Relaxed structures: Ag12InSn3

One point defect at a time was put into Ag12InSn3: Ag vacancy (site 4 of 5); Sn vacancy (site 2 of 2); Sn interstitial. The perfect cell has 32 atoms. Its lattice was held, and the atoms relaxed.

Ag12InSn3 (P4/mmm), relaxed in r2SCAN:
{"group": "P4/mmm", "cell": {"a": 4.182, "c": 17.122}, "sites": [["Ag", "1a", 0, 0, 0], ["Ag", "1b", 0, 0, 0.5], ["Ag", "2g", 0, 0, 0.2495], ["Ag", "4i", 0, 0.5, 0.1238], ["Ag", "4i", 0, 0.5, 0.3743], ["In", "1c", 0.5, 0.5, 0], ["Sn", "1d", 0.5, 0.5, 0.5], ["Sn", "2h", 0.5, 0.5, 0.2494]]}

Ag12InSn3 (P4/mmm), relaxed in PBEsol:
{"group": "P4/mmm", "cell": {"a": 4.135, "c": 16.904}, "sites": [["Ag", "1a", 0, 0, 0], ["Ag", "1b", 0, 0, 0.5], ["Ag", "2g", 0, 0, 0.2494], ["Ag", "4i", 0, 0.5, 0.1239], ["Ag", "4i", 0, 0.5, 0.3743], ["In", "1c", 0.5, 0.5, 0], ["Sn", "1d", 0.5, 0.5, 0.5], ["Sn", "2h", 0.5, 0.5, 0.2493]]}

A neutral Ag vacancy (site 4 of 5) in Ag12InSn3 (P4/mmm), 32-atom cell, relaxed in r2SCAN:
31
Lattice="-4.1821 4.1821 0 -4.1821 -4.1821 0 4.1821 0 17.1218" pbc="T T T"
Ag -4.182 0.014 0.021
Ag -4.182 4.168 0.021
In -6.229 -2.091 0.079
In -2.135 -2.091 0.079
Ag -6.273 0 2.124
Ag -2.091 0 2.124
Ag -4.182 2.091 2.115
Sn -2.144 -2.091 4.195
Sn -2.038 2.091 4.195
Ag -4.182 0.016 4.253
Ag 0 -0.016 4.253
Ag -4.182 2.091 6.344
Ag -4.182 -2.091 6.377
Ag -6.273 0 6.39
Ag -2.091 0 6.39
Sn -2.071 -2.091 8.536
Ag -4.182 -0.007 8.549
Ag 0 0.007 8.549
Sn -2.111 2.091 8.536
Ag 0 -2.091 10.721
Ag -2.091 0 10.714
Ag 2.091 0 10.714
Ag 0 2.091 10.707
Sn -2.091 -2.091 12.872
Ag -4.182 0.006 12.865
Ag 0 -0.006 12.865
Sn -2.091 2.091 12.872
Ag -2.091 0 15.02
Ag 2.091 0 15.02
Ag 0 2.091 15.026
Ag 0 -2.091 15.069

A neutral Ag vacancy (site 4 of 5) in Ag12InSn3 (P4/mmm), 32-atom cell, relaxed in PBEsol:
31
Lattice="-4.1353 4.1353 0 -4.1353 -4.1353 0 4.1353 0 16.9037" pbc="T T T"
Ag -4.135 0.021 0.021
Ag -4.135 4.114 0.021
In -6.149 -2.068 0.078
In -2.122 -2.068 0.078
Ag -6.203 0 2.099
Ag -2.068 0 2.099
Ag -4.135 2.068 2.091
Sn -2.14 -2.068 4.136
Sn -1.996 2.068 4.136
Ag -4.135 0.032 4.2
Ag 0 -0.032 4.2
Ag -4.135 -2.068 6.298
Ag -6.203 0 6.307
Ag -2.068 0 6.307
Ag -4.135 2.068 6.272
Sn -2.052 -2.068 8.43
Ag -4.135 -0.005 8.438
Ag 0 0.005 8.438
Sn -2.083 2.068 8.43
Ag 0 -2.068 10.583
Ag -2.068 0 10.577
Ag 2.068 0 10.577
Ag 0 2.068 10.57
Sn -2.069 -2.068 12.706
Ag -4.135 0.006 12.705
Ag 0 -0.006 12.705
Sn -2.066 2.068 12.706
Ag -2.068 0 14.83
Ag 2.068 0 14.83
Ag 0 2.068 14.83
Ag 0 -2.068 14.867

A neutral Sn vacancy (site 2 of 2) in Ag12InSn3 (P4/mmm), 32-atom cell, relaxed in r2SCAN:
{"group": "I4mm", "cell": {"a": 5.914, "c": 34.244}, "sites": [["Ag", "4b", 0, 0.5, 0.0015], ["Ag", "4b", 0, 0.5, 0.1247], ["Ag", "4b", 0, 0.5, 0.2486], ["Ag", "4b", 0, 0.5, 0.3752], ["Ag", "8c", 0.2462, 0.2462, 0.0642], ["Ag", "8c", 0.2468, 0.2468, 0.1848], ["Ag", "8c", 0.2481, 0.2481, 0.3117], ["Ag", "8c", 0.2482, 0.2482, 0.9393], ["In", "2a", 0, 0, 0.0029], ["In", "2a", 0, 0, 0.5011], ["Sn", "2a", 0, 0, 0.2464], ["Sn", "2a", 0, 0, 0.3764], ["Sn", "2a", 0, 0, 0.6245], ["Sn", "2a", 0, 0, 0.7499], ["Sn", "2a", 0, 0, 0.8739]]}

A neutral Sn vacancy (site 2 of 2) in Ag12InSn3 (P4/mmm), 32-atom cell, relaxed in PBEsol:
{"group": "I4mm", "cell": {"a": 5.848, "c": 33.807}, "sites": [["Ag", "4b", 0, 0.5, 0.0016], ["Ag", "4b", 0, 0.5, 0.1247], ["Ag", "4b", 0, 0.5, 0.2485], ["Ag", "4b", 0, 0.5, 0.3752], ["Ag", "8c", 0.2461, 0.2461, 0.0643], ["Ag", "8c", 0.2463, 0.2463, 0.1849], ["Ag", "8c", 0.2488, 0.2488, 0.9392], ["Ag", "8c", 0.2488, 0.2488, 0.3117], ["In", "2a", 0, 0, 0.0025], ["In", "2a", 0, 0, 0.5015], ["Sn", "2a", 0, 0, 0.2473], ["Sn", "2a", 0, 0, 0.376], ["Sn", "2a", 0, 0, 0.6246], ["Sn", "2a", 0, 0, 0.749], ["Sn", "2a", 0, 0, 0.8743]]}

A neutral Sn interstitial in Ag12InSn3 (P4/mmm), 32-atom cell, relaxed in r2SCAN:
33
Lattice="-4.1821 4.1821 0 -4.1821 -4.1821 0 4.1821 0 17.1218" pbc="T T T"
Ag -4.182 -2.231 1.82
Ag -6.476 0.063 1.82
Ag -1.888 0.063 1.82
Ag -4.182 2.357 1.819
Ag -4.182 0.063 3.014
Sn -2.091 -2.024 4.224
Sn -2.091 2.158 4.224
Ag 0 0.067 4.357
Sn -4.182 0.062 5.522
Ag -4.182 -2.213 6.838
Ag -6.459 0.064 6.835
Ag -1.905 0.064 6.835
Ag -4.182 2.341 6.831
Ag -4.182 0.064 8.811
Sn -2.09 -2.028 8.884
Sn -2.092 2.154 8.884
Ag 0 0.063 8.974
Ag 0 -2.05 10.91
Ag -2.113 0.063 10.909
Ag 2.113 0.063 10.909
Ag 0 2.176 10.909
Sn -2.091 -2.028 12.928
Ag 0 0.063 12.912
Sn -2.091 2.154 12.928
Ag -4.182 0.063 12.974
Ag 0 -1.986 14.965
Ag -2.049 0.063 14.965
Ag 2.049 0.063 14.965
Ag 0 2.112 14.965
Ag -4.182 0.063 16.802
In -2.091 -2.028 16.971
In 2.091 -2.028 16.971
Ag 0 0.063 17.105

A neutral Sn interstitial in Ag12InSn3 (P4/mmm), 32-atom cell, relaxed in PBEsol:
33
Lattice="-4.1353 4.1353 0 -4.1353 -4.1353 0 4.1353 0 16.9037" pbc="T T T"
Ag -4.135 -2.204 1.804
Ag -6.401 0.063 1.803
Ag -1.869 0.063 1.803
Ag -4.135 2.329 1.803
Ag -4.135 0.063 2.991
Sn -2.067 -2.005 4.152
Sn -2.068 2.131 4.152
Ag 0 0.063 4.315
Sn -4.135 0.062 5.467
Ag -4.135 -2.191 6.742
Ag -6.388 0.063 6.743
Ag -1.882 0.063 6.743
Ag -4.135 2.316 6.741
Ag -4.135 0.062 8.677
Sn -2.067 -2.005 8.764
Sn -2.068 2.13 8.764
Ag 0 0.062 8.863
Ag 0 -2.03 10.769
Ag -2.093 0.063 10.769
Ag 2.093 0.063 10.769
Ag 0 2.155 10.769
Ag 0 0.063 12.745
Sn -2.068 -2.005 12.765
Ag -4.135 0.063 12.812
Sn -2.068 2.13 12.765
Ag 0 -1.963 14.774
Ag -2.026 0.063 14.775
Ag 2.026 0.063 14.775
Ag 0 2.088 14.775
Ag -4.135 0.063 16.592
In -2.068 -2.005 16.759
In 2.068 -2.005 16.759
Ag 0 0.063 16.892
